Relaxed structures: VMoCl4

In VMoCl4, every V atom was replaced by Zr or Sn. Each began in the structure of VMoCl4, and the atoms and the lattice relaxed within its symmetry.

VMoCl4 (P2/m), spin-polarized, unstable to distortion according to a learned potential, relaxed in rev-vdW-DF2 (VASP):
{"group": "P2/m", "cell": {"a": 5.551, "b": 3.29, "c": 6.267, "beta": 91.24}, "sites": [["Cl", "2m", 0.337, 0, 0.7504], ["Cl", "2n", 0.1722, 0.5, 0.2582], ["Mo", "1a", 0, 0, 0], ["V", "1e", 0.5, 0.5, 0]]}

ZrMoCl4 (P2/m), unstable to distortion according to a learned potential, relaxed in rev-vdW-DF2 (VASP):
{"group": "P2/m", "cell": {"a": 5.543, "b": 3.263, "c": 6.566, "beta": 90.4}, "sites": [["Cl", "2m", 0.3249, 0, 0.7307], ["Cl", "2n", 0.1561, 0.5, 0.2589], ["Mo", "1a", 0, 0, 0], ["Zr", "1e", 0.5, 0.5, 0]]}

SnMoCl4 (P2/m), spin-polarized, unstable to distortion according to a learned potential, relaxed in rev-vdW-DF2 (VASP):
{"group": "P2/m", "cell": {"a": 5.747, "b": 3.286, "c": 7.774, "beta": 104.56}, "sites": [["Cl", "2m", 0.3046, 0, 0.2801], ["Cl", "2n", 0.2314, 0.5, 0.8736], ["Mo", "1a", 0, 0, 0], ["Sn", "1f", 0, 0.5, 0.5]]}

ZrMoCl4 (P2/m), held on the lattice of VMoCl4, relaxed in rev-vdW-DF2 (VASP):
{"group": "P2/m", "cell": {"a": 5.55, "b": 3.291, "c": 6.264, "beta": 91.27}, "sites": [["Cl", "2m", 0.3212, 0, 0.7209], ["Cl", "2n", 0.1595, 0.5, 0.2679], ["Mo", "1a", 0, 0, 0], ["Zr", "1e", 0.5, 0.5, 0]]}
